Relaxed structures: Ti3Sn

Shear strain was applied to Ti3Sn between [110] and [001]. The strain is the decrease of the right angle between them, in hundredths of a radian. Only the atoms relaxed in the strained cells.

Ti3Sn (Pm-3m), relaxed in AM05 (VASP):
{"group": "Pm-3m", "cell": {"a": 4.115}, "sites": [["Sn", "1a", 0, 0, 0], ["Ti", "3c", 0, 0.5, 0.5]]}

Ti3Sn (Pm-3m), relaxed in MS2 (GPAW):
{"group": "Pm-3m", "cell": {"a": 4.138}, "sites": [["Sn", "1a", 0, 0, 0], ["Ti", "3c", 0, 0.5, 0.5]]}

Ti3Sn (Pm-3m), relaxed in HISS (our DFT code):
{"group": "Pm-3m", "cell": {"a": 4.141}, "sites": [["Sn", "1a", 0, 0, 0], ["Ti", "3c", 0, 0.5, 0.5]]}

Ti3Sn (Pm-3m), +1.12% shear strain between [110] and [001], relaxed in r2SCAN (our DFT code):
{"group": "C2/m", "cell": {"a": 5.875, "b": 5.875, "c": 4.154, "beta": 90.64}, "sites": [["Sn", "2a", 0, 0, 0], ["Ti", "2b", 0, 0.5, 0], ["Ti", "4f", 0.25, 0.25, 0.5]]}

Ti3Sn (Pm-3m), +1.12% shear strain between [110] and [001], relaxed in PBEsol (Quantum ESPRESSO):
{"group": "C2/m", "cell": {"a": 5.814, "b": 5.814, "c": 4.111, "beta": 90.64}, "sites": [["Sn", "2a", 0, 0, 0], ["Ti", "2b", 0, 0.5, 0], ["Ti", "4f", 0.25, 0.25, 0.5]]}

Ti3Sn (Pm-3m), +1.12% shear strain between [110] and [001], relaxed in AM05 (VASP):
{"group": "C2/m", "cell": {"a": 5.819, "b": 5.819, "c": 4.115, "beta": 90.64}, "sites": [["Sn", "2a", 0, 0, 0], ["Ti", "2b", 0, 0.5, 0], ["Ti", "4f", 0.25, 0.25, 0.5]]}

Ti3Sn (Pm-3m), +1.12% shear strain between [110] and [001], relaxed in OFR2 (VASP):
{"group": "C2/m", "cell": {"a": 5.84, "b": 5.84, "c": 4.13, "beta": 90.64}, "sites": [["Sn", "2a", 0, 0, 0], ["Ti", "2b", 0, 0.5, 0], ["Ti", "4f", 0.25, 0.25, 0.5]]}

Ti3Sn (Pm-3m), +1.12% shear strain between [110] and [001], relaxed in HSE06 (our DFT code):
{"group": "C2/m", "cell": {"a": 5.863, "b": 5.863, "c": 4.146, "beta": 90.64}, "sites": [["Sn", "2a", 0, 0, 0], ["Ti", "2b", 0, 0.5, 0], ["Ti", "4f", 0.25, 0.25, 0.5]]}

Ti3Sn (Pm-3m), +1.12% shear strain between [110] and [001], relaxed in HISS (our DFT code):
{"group": "C2/m", "cell": {"a": 5.856, "b": 5.856, "c": 4.141, "beta": 90.64}, "sites": [["Sn", "2a", 0, 0, 0], ["Ti", "2b", 0, 0.5, 0], ["Ti", "4f", 0.25, 0.25, 0.5]]}

Ti3Sn (Pm-3m), +1.12% shear strain between [110] and [001], relaxed in LDA (SIESTA):
{"group": "C2/m", "cell": {"a": 5.766, "b": 5.766, "c": 4.077, "beta": 90.64}, "sites": [["Sn", "2a", 0, 0, 0], ["Ti", "2b", 0, 0.5, 0], ["Ti", "4f", 0.25, 0.25, 0.5]]}

Ti3Sn (Pm-3m), +2.25% shear strain between [110] and [001], relaxed in r2SCAN (our DFT code):
{"group": "C2/m", "cell": {"a": 5.876, "b": 5.875, "c": 4.155, "beta": 91.29}, "sites": [["Sn", "2a", 0, 0, 0], ["Ti", "2b", 0, 0.5, 0], ["Ti", "4f", 0.25, 0.25, 0.5]]}

Ti3Sn (Pm-3m), +2.25% shear strain between [110] and [001], relaxed in PBEsol (Quantum ESPRESSO):
{"group": "C2/m", "cell": {"a": 5.815, "b": 5.814, "c": 4.112, "beta": 91.29}, "sites": [["Sn", "2a", 0, 0, 0], ["Ti", "2b", 0, 0.5, 0], ["Ti", "4f", 0.25, 0.25, 0.5]]}

Ti3Sn (Pm-3m), +2.25% shear strain between [110] and [001], relaxed in AM05 (VASP):
{"group": "C2/m", "cell": {"a": 5.82, "b": 5.819, "c": 4.115, "beta": 91.29}, "sites": [["Sn", "2a", 0, 0, 0], ["Ti", "2b", 0, 0.5, 0], ["Ti", "4f", 0.25, 0.25, 0.5]]}

Ti3Sn (Pm-3m), +2.25% shear strain between [110] and [001], relaxed in OFR2 (VASP):
{"group": "C2/m", "cell": {"a": 5.84, "b": 5.84, "c": 4.13, "beta": 91.29}, "sites": [["Sn", "2a", 0, 0, 0], ["Ti", "2b", 0, 0.5, 0], ["Ti", "4f", 0.25, 0.25, 0.5]]}

Ti3Sn (Pm-3m), +2.25% shear strain between [110] and [001], relaxed in HSE06 (our DFT code):
{"group": "C2/m", "cell": {"a": 5.863, "b": 5.863, "c": 4.146, "beta": 91.29}, "sites": [["Sn", "2a", 0, 0, 0], ["Ti", "2b", 0, 0.5, 0], ["Ti", "4f", 0.25, 0.25, 0.5]]}

Ti3Sn (Pm-3m), +2.25% shear strain between [110] and [001], relaxed in HISS (our DFT code):
{"group": "C2/m", "cell": {"a": 5.857, "b": 5.856, "c": 4.141, "beta": 91.29}, "sites": [["Sn", "2a", 0, 0, 0], ["Ti", "2b", 0, 0.5, 0], ["Ti", "4f", 0.25, 0.25, 0.5]]}

Ti3Sn (Pm-3m), +2.25% shear strain between [110] and [001], relaxed in LDA (SIESTA):
{"group": "C2/m", "cell": {"a": 5.766, "b": 5.766, "c": 4.077, "beta": 91.29}, "sites": [["Sn", "2a", 0, 0, 0], ["Ti", "2b", 0, 0.5, 0], ["Ti", "4f", 0.25, 0.25, 0.5]]}

Ti3Sn (Pm-3m), +3.38% shear strain between [110] and [001], relaxed in r2SCAN (our DFT code):
{"group": "C2/m", "cell": {"a": 5.876, "b": 5.875, "c": 4.155, "beta": 91.94}, "sites": [["Sn", "2a", 0, 0, 0], ["Ti", "2b", 0, 0.5, 0], ["Ti", "4f", 0.25, 0.25, 0.5]]}

Ti3Sn (Pm-3m), +3.38% shear strain between [110] and [001], relaxed in PBEsol (Quantum ESPRESSO):
{"group": "C2/m", "cell": {"a": 5.815, "b": 5.814, "c": 4.112, "beta": 91.94}, "sites": [["Sn", "2a", 0, 0, 0], ["Ti", "2b", 0, 0.5, 0], ["Ti", "4f", 0.25, 0.25, 0.5]]}

Ti3Sn (Pm-3m), +3.38% shear strain between [110] and [001], relaxed in AM05 (VASP):
{"group": "C2/m", "cell": {"a": 5.82, "b": 5.819, "c": 4.115, "beta": 91.94}, "sites": [["Sn", "2a", 0, 0, 0], ["Ti", "2b", 0, 0.5, 0], ["Ti", "4f", 0.25, 0.25, 0.5]]}

Ti3Sn (Pm-3m), +3.38% shear strain between [110] and [001], relaxed in OFR2 (VASP):
{"group": "C2/m", "cell": {"a": 5.841, "b": 5.84, "c": 4.13, "beta": 91.94}, "sites": [["Sn", "2a", 0, 0, 0], ["Ti", "2b", 0, 0.5, 0], ["Ti", "4f", 0.25, 0.25, 0.5]]}

Ti3Sn (Pm-3m), +3.38% shear strain between [110] and [001], relaxed in MS2 (GPAW):
{"group": "C2/m", "cell": {"a": 5.853, "b": 5.852, "c": 4.138, "beta": 91.94}, "sites": [["Sn", "2a", 0, 0, 0], ["Ti", "2b", 0, 0.5, 0], ["Ti", "4f", 0.25, 0.25, 0.5]]}

Ti3Sn (Pm-3m), +3.38% shear strain between [110] and [001], relaxed in HSE06 (our DFT code):
{"group": "C2/m", "cell": {"a": 5.864, "b": 5.863, "c": 4.146, "beta": 91.94}, "sites": [["Sn", "2a", 0, 0, 0], ["Ti", "2b", 0, 0.5, 0], ["Ti", "4f", 0.25, 0.25, 0.5]]}

Ti3Sn (Pm-3m), +3.38% shear strain between [110] and [001], relaxed in HISS (our DFT code):
{"group": "C2/m", "cell": {"a": 5.857, "b": 5.856, "c": 4.142, "beta": 91.94}, "sites": [["Sn", "2a", 0, 0, 0], ["Ti", "2b", 0, 0.5, 0], ["Ti", "4f", 0.25, 0.25, 0.5]]}

Ti3Sn (Pm-3m), +3.38% shear strain between [110] and [001], relaxed in LDA (SIESTA):
{"group": "C2/m", "cell": {"a": 5.767, "b": 5.766, "c": 4.078, "beta": 91.94}, "sites": [["Sn", "2a", 0, 0, 0], ["Ti", "2b", 0, 0.5, 0], ["Ti", "4f", 0.25, 0.25, 0.5]]}
